Crystal record: AsPTe3 (C2/m)

This crystal was modelled from AsPSe3 (C2/m; itself made from As2Se3 by substitution) by replacing Se by Te.

The geometry is from PBE+D3(BJ) (VASP, 370 eV cutoff) under symmetry constraints. Single-point runs followed with the hybrid HSE06@PBE (GPAW). Values from the machine-learned potential PET-OMAD-S+D3(BJ) follow a separate relaxation.

Computing times, on virtual CPUs of a shared server
Method | k-points | One run
PBE+D3(BJ) (VASP) | 7×7×3 | not given
r2SCAN+rVV10 (VASP) | 7×7×3 | not given
HSE06@PBE (GPAW) | 4×4×2 | 4.6 min on 2 CPUs
PET-OMAD-S+D3(BJ) | n/a | under 1 s on 1 CPU
One run is the wall time to compute the 10-atom cell from scratch, at fixed geometry with those k-points, plus any analysis of its bands, orbitals and charges, which differs between methods.

The HSE06@PBE k-mesh misses a band edge, which was reached by a step of 0.47 eV along the PBE+D3(BJ) bands. Spin-orbit coupling is left out of the properties listed below, though the crystal holds Te. The formation energy's elemental references include orthorhombic P.

{"space_group": "C2/m (No. 12)", "abc_angstrom": [14.031, 3.944, 9.514], "angles": [90, 95.03, 90], "sites": [["P", "4i", 0.2041, 0, 0.142], ["As", "4i", 0.3865, 0, 0.5549], ["Te", "4i", 0.0302, 0, 0.275], ["Te", "4i", 0.2175, 0, 0.6673], ["Te", "4i", 0.3713, 0, 0.0309]]}

Method | Band gap (eV) | Formation energy (eV/atom) | Volume per atom (Å³) | Bulk modulus (GPa)
PBE+D3(BJ) | 0.18 | 0.050 | 26.22 | 36
HSE06@PBE | 0.48 | n/a | n/a | n/a
PET-OMAD-S+D3(BJ) | n/a | 0.037 | 24.50 | 45

Local-orbital optB88-vdW in the program CP2K disagrees on the volume per atom, giving 29.54 Å³. r2SCAN+rVV10 in the program VASP disagrees on the volume per atom, giving 28.25 Å³.

At 0 K, PBE+D3(BJ) finds no imaginary vibration at the zone centre. In PBE+D3(BJ) it is unstable against its elements.